Relaxed structures: CeFe2P2

Films of CeFe2P2 with (100) faces were cut to different thicknesses. Each has the bulk's composition, and bare surfaces. The in-plane lattice was held at the bulk's, and all atoms relaxed.

The (100) surface of CeFe2P2 (I4/mmm), 3.8 Å film, relaxed in r2SCAN:
10
Lattice="10.2431 0 0 0 3.7856 0 0 0 14.8903" pbc="T T F"
P 2.557 1.893 5.937
P 7.686 1.893 5.937
Ce 0 0 6.747
Fe 2.085 0 6.768
Fe 8.158 0 6.768
Fe 3.037 1.893 8.123
Ce 5.122 1.893 8.143
Fe 7.206 1.893 8.123
P 2.565 0 8.954
P 7.678 0 8.954

The (100) surface of CeFe2P2 (I4/mmm), 3.8 Å film, relaxed in PBEsol:
10
Lattice="9.9101 0 0 0 3.7805 0 0 0 14.8903" pbc="T T F"
P 2.547 1.89 5.937
P 7.363 1.89 5.937
Ce 0 0 6.639
Fe 2.089 0 6.731
Fe 7.821 0 6.731
Fe 2.866 1.89 8.159
Fe 7.044 1.89 8.159
Ce 4.955 1.89 8.251
P 2.408 0 8.953
P 7.502 0 8.953

The (100) surface of CeFe2P2 (I4/mmm), 5.7 Å film, relaxed in r2SCAN:
15
Lattice="10.2431 0 0 0 3.7856 0 0 0 16.7807" pbc="T T F"
Ce 5.122 1.893 6.281
P 1.872 1.893 6.432
P 8.371 1.893 6.432
Fe 2.846 0 6.605
Fe 7.397 0 6.605
Ce 0 0 8.39
P 3.946 0 8.39
P 6.297 0 8.39
Fe 2.874 1.893 8.39
Fe 7.369 1.893 8.39
Fe 2.846 0 10.175
Fe 7.397 0 10.175
P 1.872 1.893 10.349
P 8.371 1.893 10.349
Ce 5.122 1.893 10.5

The (100) surface of CeFe2P2 (I4/mmm), 5.7 Å film, relaxed in PBEsol:
15
Lattice="9.9101 0 0 0 3.7805 0 0 0 16.7807" pbc="T T F"
Ce 4.955 1.89 6.31
P 1.709 1.89 6.446
P 8.201 1.89 6.446
Fe 2.688 0 6.61
Fe 7.222 0 6.61
Ce 0 0 8.39
P 3.796 0 8.39
P 6.114 0 8.39
Fe 2.727 1.89 8.39
Fe 7.183 1.89 8.39
Fe 2.688 0 10.171
Fe 7.222 0 10.171
P 1.709 1.89 10.335
P 8.201 1.89 10.335
Ce 4.955 1.89 10.47

The (100) surface of CeFe2P2 (I4/mmm), 7.6 Å film, relaxed in r2SCAN:
20
Lattice="10.2431 0 0 0 3.7856 0 0 0 18.671" pbc="T T F"
Ce 5.122 1.893 6.349
P 2.082 1.893 6.39
P 8.161 1.893 6.39
Fe 3.103 0 6.749
Fe 7.14 0 6.749
Ce 0 0 7.716
Fe 2.831 1.893 8.467
Fe 7.412 1.893 8.467
P 3.873 0 8.744
P 6.37 0 8.744
P 1.248 1.893 9.927
P 8.995 1.893 9.927
Fe 2.291 0 10.204
Fe 7.952 0 10.204
Ce 5.122 1.893 10.955
Fe 2.019 1.893 11.922
Fe 8.224 1.893 11.922
Ce 0 0 12.322
P 3.04 0 12.281
P 7.203 0 12.281

The (100) surface of CeFe2P2 (I4/mmm), 7.6 Å film, relaxed in PBEsol:
20
Lattice="9.9101 0 0 0 3.7805 0 0 0 18.671" pbc="T T F"
Ce 4.955 1.89 6.338
P 1.957 1.89 6.396
P 7.954 1.89 6.396
Fe 2.984 0 6.739
Fe 6.926 0 6.739
Ce 0 0 7.761
Fe 2.729 1.89 8.46
Fe 7.181 1.89 8.46
P 3.772 0 8.727
P 6.138 0 8.727
P 1.183 1.89 9.944
P 8.727 1.89 9.944
Fe 2.226 0 10.211
Fe 7.684 0 10.211
Ce 4.955 1.89 10.91
Fe 1.971 1.89 11.932
Fe 7.939 1.89 11.932
Ce 0 0 12.333
P 2.998 0 12.275
P 6.912 0 12.275
